Trigonal ZrTeBrI from first principles

ZrTeBrI was derived from ZrTeHI (R3m) by replacing H by Br.

r2SCAN+D3(BJ): meta-GGA DFT (our DFT code), gave the structure
HSE06+D3(BJ): hybrid DFT (our DFT code), relaxed for itself
rVV10: plane-wave DFT (our DFT code), relaxed for itself

Computing times, on virtual CPUs of a shared AMD EPYC server
Method | k-points | One run
r2SCAN+D3(BJ) (our DFT code) | 7×7×7 | 37 s on 1 CPU
r2SCAN+D3(BJ) (GPAW) | 7×7×7 | not given
rVV10 (our DFT code) | 7×7×7 | 29 s on 1 CPU
r2SCAN+rVV10+SOC (our DFT code) | 7×7×7 | 81 s on 1 CPU
HLE17 (VASP) | 7×7×7 | not given
HISS (our DFT code) | 4×4×4 | 63 s on 1 CPU
HSE06+D3(BJ) (our DFT code) | 4×4×4 | 54 s on 1 CPU
RPA@r2SCAN (VASP) | n/a | not given
One run is the wall time to compute the 4-atom cell from scratch, at fixed geometry with those k-points, plus any analysis of its bands, orbitals and charges, which differs between methods. Semilocal runs correct the energies, forces and stresses of HISS (our DFT code) and HSE06+D3(BJ) (our DFT code) for a coarse k-mesh, and a single run's time leaves them out. The RPA's time for a cell covers about twenty starts of its program, on the primitive cell and several k-meshes, which count as one run.

The cell's proportions changed by 30% as it relaxed. A machine-learned potential finds that this structure, once disturbed, distorts and gains at least 426 meV per atom. Spin-orbit coupling is left out of the properties listed below, though the crystal holds I and Te. The formation energy's elemental references include the Br2 molecule and the I2 molecule. HSE06+D3(BJ) (our DFT code): In tests on layered crystals, this functional made a layer's own lattice about 1% too small, and put the layers about 3% too close. The HSE06+D3(BJ) k-mesh is coarse, which can put its gap about 0.05 eV off.

The crystal is trigonal (R3m). Its primitive cell in POSCAR format:
ZrTeBrI
1.0
-4.5993 0 0
2.2996 -3.9831 0
2.2996 1.3277 7.1871
Br Zr Te I
1 1 1 1
Direct
0.3304 0.6652 0.9956
0.012 0.006 0.018
0.8387 0.4193 0.258
0.4701 0.235 0.7051

Property | r2SCAN+D3(BJ) | HSE06+D3(BJ) | rVV10
Band gap (eV) | 0.84 | 0.91 | 0.41
Formation energy (eV/atom) | −0.823 | −0.817 | −0.742
Volume per atom (Å³) | 32.92 | 30.34 | 33.29
Harmonic-mean electron mass (m_e) | 1.659 | 0.828 | 0.990
Harmonic-mean hole mass (m_e) | 0.97 | 0.70 | 1.01
Highest TO phonon at Γ (cm⁻¹) | n/a | n/a | 233

In r2SCAN+D3(BJ) the gap is indirect; the valence edge is mainly I p, Te p and Zr d; the conduction edge is mainly Zr d. The hybrid HISS in our DFT code disagrees on the band gap, giving 1.36 eV.

At 0 K, r2SCAN+D3(BJ) finds it unstable against strain. The RPA's numerical error is about 5 meV per atom in a crystal with a clear gap and 15 in one without, or at times three times that, so it doesn't resolve smaller differences. In RPA@r2SCAN (VASP), at the r2SCAN+D3(BJ) geometry, this crystal's formation energy from the elements is −0.732 eV/atom.